Relaxed structures: YAgCu

Films of YAgCu with (110) faces were cut to different thicknesses. Each has the bulk's composition, and bare surfaces. The in-plane lattice was held at the bulk's, and all atoms relaxed.

The (110) surface of YAgCu (I4mm), 5.0 Å film, relaxed in r2SCAN (VASP):
6
Lattice="5.2143 0.0042 0 -2.4495 4.4167 0 0 0 15.4991" pbc="T T F"
Y 3.986 2.21 6.321
Ag 1.344 0.745 6.67
Cu 1.524 3.733 6.768
Cu 2.749 1.524 8.731
Ag 0.119 2.954 8.829
Y 2.761 4.419 9.178

The (110) surface of YAgCu (I4mm), 5.0 Å film, relaxed in PBEsol (VASP):
6
Lattice="5.1542 0.0004 0 -2.4244 4.3716 0 0 0 15.4991" pbc="T T F"
Y 3.94 2.185 6.335
Ag 1.323 0.734 6.682
Cu 1.507 3.694 6.774
Cu 2.719 1.508 8.726
Ag 0.111 2.919 8.817
Y 2.728 4.371 9.164

The (110) surface of YAgCu (I4mm), 7.5 Å film, relaxed in r2SCAN (VASP):
9
Lattice="5.2143 0.0042 0 -2.4495 4.4167 0 0 0 17.9983" pbc="T T F"
Y -1.192 2.226 6.346
Ag 1.477 0.819 6.656
Cu 1.392 3.66 6.664
Cu 2.724 1.511 8.999
Ag 0.11 2.948 8.999
Y 2.72 4.396 8.999
Ag 1.477 0.819 11.342
Cu 1.392 3.66 11.334
Y -1.192 2.226 11.652

The (110) surface of YAgCu (I4mm), 7.5 Å film, relaxed in PBEsol (VASP):
9
Lattice="5.1542 0.0004 0 -2.4244 4.3716 0 0 0 17.9983" pbc="T T F"
Y -1.18 2.204 6.377
Ag 1.452 0.805 6.676
Cu 1.377 3.622 6.688
Cu 2.692 1.493 8.999
Ag 0.107 2.917 8.999
Y 2.69 4.35 8.999
Ag 1.452 0.805 11.323
Cu 1.377 3.622 11.31
Y -1.18 2.204 11.621

The (110) surface of YAgCu (I4mm), 10.0 Å film, relaxed in r2SCAN (VASP):
12
Lattice="5.2143 0.0042 0 -2.4495 4.4167 0 0 0 20.4974" pbc="T T F"
Y -1.195 2.225 6.324
Ag 1.455 0.807 6.596
Cu 1.415 3.672 6.639
Cu 2.674 1.483 8.931
Ag 0.175 2.985 8.978
Y 2.743 4.409 8.994
Ag 1.4 0.777 11.52
Y 3.968 2.201 11.504
Cu 1.449 3.691 11.566
Cu 2.64 1.464 13.859
Ag 0.23 3.015 13.901
Y 0.03 0.017 14.173

The (110) surface of YAgCu (I4mm), 10.0 Å film, relaxed in PBEsol (VASP):
12
Lattice="5.1542 0.0004 0 -2.4244 4.3716 0 0 0 20.4974" pbc="T T F"
Y -1.182 2.202 6.372
Ag 1.429 0.793 6.635
Cu 1.403 3.636 6.673
Cu 2.641 1.465 8.951
Ag 0.171 2.953 8.993
Y 2.711 4.361 9.01
Ag 1.383 0.767 11.504
Y 3.923 2.176 11.488
Cu 1.429 3.651 11.546
Cu 2.615 1.45 13.824
Ag 0.217 2.979 13.863
Y 0.03 0.017 14.126

The (110) surface of YAgCu (I4mm), 12.5 Å film, relaxed in r2SCAN (VASP):
15
Lattice="5.2143 0.0042 0 -2.4495 4.4167 0 0 0 22.9966" pbc="T T F"
Y -1.196 2.224 6.303
Ag 1.453 0.806 6.588
Cu 1.422 3.676 6.628
Cu 2.691 1.492 8.91
Ag 0.169 2.981 8.947
Y 2.746 4.411 8.993
Ag 1.461 0.81 11.498
Y 3.98 2.207 11.498
Cu 1.378 3.652 11.498
Ag 0.169 2.981 14.05
Y 2.746 4.411 14.004
Cu 2.691 1.492 14.087
Ag 1.453 0.806 16.409
Cu 1.422 3.676 16.369
Y -1.196 2.224 16.694

The (110) surface of YAgCu (I4mm), 12.5 Å film, relaxed in PBEsol (VASP):
15
Lattice="5.1542 0.0004 0 -2.4244 4.3716 0 0 0 22.9966" pbc="T T F"
Y -1.181 2.203 6.365
Ag 1.431 0.793 6.64
Cu 1.407 3.639 6.675
Cu 2.655 1.472 8.946
Ag 0.164 2.949 8.976
Y 2.713 4.363 9.021
Ag 1.445 0.801 11.498
Y 3.936 2.183 11.498
Cu 1.356 3.61 11.498
Ag 0.164 2.949 14.021
Y 2.713 4.363 13.975
Cu 2.655 1.472 14.05
Cu 1.407 3.639 16.321
Ag 1.431 0.793 16.356
Y -1.181 2.203 16.631
